Relaxed structures: La4GeAsS2

One point defect at a time was put into La4GeAsS2: Ge-on-S antisite (site 1 of 2); Ge-on-As antisite; La vacancy (next to 1 As, 2 Ge and 3 S). The perfect cell has 32 atoms. Its lattice was held, and the atoms relaxed.

La4GeAsS2 (P2/m), relaxed in r2SCAN:
{"group": "P2/m", "cell": {"a": 7.407, "b": 4.317, "c": 7.476, "beta": 109.64}, "sites": [["As", "1f", 0, 0.5, 0.5], ["Ge", "1a", 0, 0, 0], ["La", "2m", 0.2487, 0, 0.7514], ["La", "2n", 0.2492, 0.5, 0.2481], ["S", "1e", 0.5, 0.5, 0], ["S", "1g", 0.5, 0, 0.5]]}

La4GeAsS2 (P2/m), relaxed in PBEsol:
{"group": "P2/m", "cell": {"a": 7.276, "b": 4.258, "c": 7.372, "beta": 109.72}, "sites": [["As", "1f", 0, 0.5, 0.5], ["Ge", "1a", 0, 0, 0], ["La", "2m", 0.2522, 0, 0.7514], ["La", "2n", 0.2529, 0.5, 0.2504], ["S", "1e", 0.5, 0.5, 0], ["S", "1g", 0.5, 0, 0.5]]}

A neutral Ge-on-S antisite (site 1 of 2) in La4GeAsS2 (P2/m), 32-atom cell, relaxed in r2SCAN:
{"group": "C2/m", "cell": {"a": 17.151, "b": 8.635, "c": 12.165, "beta": 90.56}, "sites": [["As", "2c", 0, 0, 0.5], ["As", "2d", 0, 0.5, 0.5], ["As", "4i", 0.2498, 0.5, 0.9996], ["Ge", "2a", 0, 0, 0], ["Ge", "8j", 0.1261, 0.2521, 0.2523], ["La", "4i", 0, 0, 0.2498], ["La", "4i", 0.0014, 0.5, 0.2496], ["La", "4i", 0.2491, 0, 0.2504], ["La", "4i", 0.2498, 0.5, 0.25], ["La", "8j", 0.1247, 0.2503, 0.0004], ["La", "8j", 0.1252, 0.25, 0.4985], ["S", "2b", 0, 0.5, 0], ["S", "4i", 0.2495, 0, 0.4998], ["S", "8j", 0.1254, 0.2526, 0.7479]]}

A neutral Ge-on-S antisite (site 1 of 2) in La4GeAsS2 (P2/m), 32-atom cell, relaxed in PBEsol:
{"group": "C2/m", "cell": {"a": 16.862, "b": 8.516, "c": 11.978, "beta": 90.8}, "sites": [["As", "2c", 0, 0, 0.5], ["As", "2d", 0, 0.5, 0.5], ["As", "4i", 0.2494, 0, 0.0006], ["Ge", "2a", 0, 0, 0], ["Ge", "8j", 0.1261, 0.2518, 0.2518], ["La", "4i", 0.0003, 0.5, 0.751], ["La", "4i", 0.0013, 0, 0.749], ["La", "4i", 0.2482, 0, 0.749], ["La", "4i", 0.2491, 0.5, 0.7484], ["La", "8j", 0.1248, 0.2527, 0.9987], ["La", "8j", 0.1262, 0.2502, 0.5006], ["S", "2b", 0, 0.5, 0], ["S", "4i", 0.2496, 0, 0.4998], ["S", "8j", 0.125, 0.2522, 0.7486]]}

A neutral Ge-on-As antisite in La4GeAsS2 (P2/m), 32-atom cell, relaxed in r2SCAN:
{"group": "C2/m", "cell": {"a": 17.151, "b": 8.635, "c": 12.165, "beta": 90.56}, "sites": [["As", "2d", 0, 0.5, 0.5], ["As", "4i", 0.2499, 0, 0], ["Ge", "2c", 0, 0, 0.5], ["Ge", "8j", 0.1254, 0.2508, 0.2491], ["La", "4i", 0.0001, 0, 0.2502], ["La", "4i", 0.0009, 0.5, 0.2498], ["La", "4i", 0.2492, 0, 0.2503], ["La", "4i", 0.2494, 0.5, 0.2508], ["La", "8j", 0.1246, 0.2489, 0.4993], ["La", "8j", 0.125, 0.2499, 0.0016], ["S", "2a", 0, 0, 0], ["S", "2b", 0, 0.5, 0], ["S", "4i", 0.2497, 0.5, 0.5001], ["S", "8j", 0.1253, 0.2512, 0.751]]}

A neutral Ge-on-As antisite in La4GeAsS2 (P2/m), 32-atom cell, relaxed in PBEsol:
{"group": "C2/m", "cell": {"a": 16.862, "b": 8.516, "c": 11.978, "beta": 90.8}, "sites": [["As", "2d", 0, 0.5, 0.5], ["As", "4i", 0.2498, 0, 0], ["Ge", "2c", 0, 0, 0.5], ["Ge", "8j", 0.1253, 0.2507, 0.2493], ["La", "4i", 0.0007, 0.5, 0.7509], ["La", "4i", 0.0014, 0, 0.7514], ["La", "4i", 0.2489, 0, 0.7484], ["La", "4i", 0.2492, 0.5, 0.7491], ["La", "8j", 0.1242, 0.25, 0.9997], ["La", "8j", 0.126, 0.2501, 0.501], ["S", "2a", 0, 0, 0], ["S", "2b", 0, 0.5, 0], ["S", "4i", 0.2498, 0.5, 0.5002], ["S", "8j", 0.1251, 0.251, 0.7507]]}

A neutral La vacancy (next to 1 As, 2 Ge and 3 S) in La4GeAsS2 (P2/m), 32-atom cell, relaxed in r2SCAN:
31
Lattice="0 -8.6345 0 4.8922 -4.3173 7.043 -9.9224 0 7.0374" pbc="T T T"
La -2.425 -8.607 1.752
La -2.425 -4.345 1.752
As -1.287 -6.476 3.536
As -1.266 -2.159 3.522
S 2.499 -8.745 3.606
S 2.499 -4.206 3.606
La -0.04 -8.604 5.24
La 3.612 -6.476 5.225
La -0.04 -4.348 5.24
La 3.692 -10.793 5.324
La -7.477 -8.61 5.326
La -3.738 -6.476 5.274
La -7.477 -4.342 5.326
La -3.74 -2.159 5.292
S 1.186 -10.793 7.046
Ge -2.521 -8.645 7.044
S -6.12 -6.476 6.957
S 1.165 -6.476 7.034
Ge -2.521 -4.307 7.044
S -6.228 -2.159 7.042
La -1.305 -10.793 8.777
La -5.04 -8.602 8.793
La -1.304 -6.476 8.788
La -5.04 -4.35 8.793
La -8.685 -2.159 8.815
As -3.776 -10.793 10.548
As -3.774 -6.476 10.549
S -0.079 -8.62 10.551
S -0.079 -4.332 10.551
Ge -5.036 -8.561 14.068
Ge -5.036 -4.39 14.068

A neutral La vacancy (next to 1 As, 2 Ge and 3 S) in La4GeAsS2 (P2/m), 32-atom cell, relaxed in PBEsol:
31
Lattice="0 -8.5156 0 4.7954 -4.2578 6.9346 -9.7558 0 6.9499" pbc="T T T"
La -2.436 -8.497 1.736
La -2.436 -4.277 1.736
S 2.448 -8.604 3.548
As -1.25 -6.387 3.463
S 2.448 -4.17 3.548
As -1.249 -2.129 3.469
La 3.529 -6.387 5.144
La 3.599 -10.644 5.228
La -7.309 -8.497 5.243
La -0.027 -8.491 5.17
La -3.692 -6.387 5.182
La -7.309 -4.277 5.243
La -0.027 -4.283 5.17
La -3.708 -2.129 5.203
S 1.153 -10.644 6.934
Ge -2.488 -8.523 6.944
S -6.027 -6.387 6.867
S 1.14 -6.387 6.93
Ge -2.488 -4.25 6.944
Ge -9.746 -4.201 6.959
S -6.133 -2.129 6.951
Ge -9.746 -0.057 6.959
La -1.274 -10.644 8.667
La -4.985 -8.485 8.67
La -1.274 -6.387 8.676
La -4.985 -4.288 8.67
La -8.51 -2.129 8.738
As -3.729 -10.644 10.4
S -0.093 -8.505 10.398
As -3.724 -6.387 10.408
S -0.093 -4.268 10.398
